Crystal record: Ru2Ni3Zn (P4/mmm)

This crystal was built from Fe2Ni3Zn (P4/mmm; itself made from NiFe by substitution) by replacing Fe by Ru.

We optimised the atoms and lattice with plane-wave PBEsol in our DFT code, keeping the symmetry. We then ran MS2 (VASP) on the result. For comparison we relaxed it with the machine-learned potential MACE-MPA-0.

Computing times, on virtual CPUs of a shared Intel Xeon (Granite Rapids) server
Method | k-points | One run
PBEsol (our DFT code) | 12×12×2 | 72 s on 2 CPUs
MS2 (VASP) | 12×12×2 | not given
MACE-MPA-0 | n/a | under 1 s on 1 CPU
One run is the wall time to compute the 12-atom cell from scratch, at fixed geometry with those k-points, plus any analysis of its bands, orbitals and charges, which differs between methods.

The density of states is a broadened average over interpolated bands, and can be 20% or more from the value at the Fermi level itself. The properties listed below are for a state with no moment on Ni.

Property | Method and value
Formation energy (eV/atom) | PBEsol gives 0.021, MACE-MPA-0 gives 0.034
Volume per atom (Å³) | PBEsol gives 11.76, MACE-MPA-0 gives 12.28
Bulk modulus (GPa) | MACE-MPA-0 gives 211
Density of states within 0.4 eV of E_F (states/eV per atom) | PBEsol gives 1.11, MS2 gives 0.95

It has no band gap in PBEsol, and the states at the Fermi level are mainly Ru d and Ni d.

At 0 K, MACE-MPA-0 finds no imaginary vibration at the zone centre. In PBEsol it is unstable against its elements.

The crystal is tetragonal (P4/mmm). Its primitive cell in POSCAR format:
Ru2Ni3Zn
1.0
2.5765 0 0
0 2.5765 0
0 0 21.2668
Ru Ni Zn
4 6 2
Direct
0 0 0.2456
0 0 0.4155
0 0 0.5845
0 0 0.7544
0.5 0.5 0
0.5 0.5 0.1624
0.5 0.5 0.3307
0.5 0.5 0.5
0.5 0.5 0.6693
0.5 0.5 0.8376
0 0 0.9198
0 0 0.0802